Relaxed structures: ZrMo2O8

Sheets with different numbers of (0001) layers were taken from layered ZrMo2O8, stacked as in the bulk. Indices refer to the conventional cell of the ordered crystal (P-3m1). Each sheet stands free in vacuum, and its atoms and in-plane lattice relaxed.

ZrMo2O8 (P-3m1), relaxed in PBE+D3(BJ) (GPAW):
{"group": "P-3m1", "cell": {"a": 5.899, "c": 5.851}, "sites": [["Mo", "2d", "1/3", "2/3", 0.2992], ["O", "2d", "1/3", "2/3", 0.5899], ["O", "6i", 0.1676, 0.3352, 0.201], ["Zr", "1a", 0, 0, 0]]}

A sheet of ZrMo2O8 (P-3m1), 1 layer, relaxed in PBE+D3(BJ) (GPAW):
11
Lattice="5.8905 0 0 -2.9453 5.1013 0 0 0 19.9272" pbc="T T F"
O 2.945 1.7 6.491
Mo 2.945 1.7 8.175
O 1.476 0.852 8.77
O 4.414 0.852 8.77
O 2.945 3.397 8.77
Zr 0 0 9.964
O 0 1.705 11.157
O -1.469 4.249 11.157
O 1.469 4.249 11.157
Mo 0 3.401 11.752
O 0 3.401 13.436

A sheet of ZrMo2O8 (P-3m1), 2 layers, relaxed in PBE+D3(BJ) (GPAW):
22
Lattice="5.8881 0 0 -2.9441 5.0993 0 0 0 25.7502" pbc="T T F"
O 2.944 1.7 6.412
Mo 2.944 1.7 8.095
O 1.473 0.85 8.681
O 4.415 0.85 8.681
O 2.944 3.399 8.681
Zr 0 0 9.87
O 0 1.713 11.055
O -1.461 4.243 11.055
O 1.461 4.243 11.055
Mo 0 3.4 11.649
O 2.944 1.7 12.399
O 0 3.4 13.351
Mo 2.944 1.7 14.101
O 1.483 0.856 14.695
O 4.405 0.856 14.695
O 2.944 3.386 14.695
Zr 0 0 15.88
O 0 1.7 17.069
O -1.471 4.249 17.069
O 1.471 4.249 17.069
Mo 0 3.4 17.655
O 0 3.4 19.338
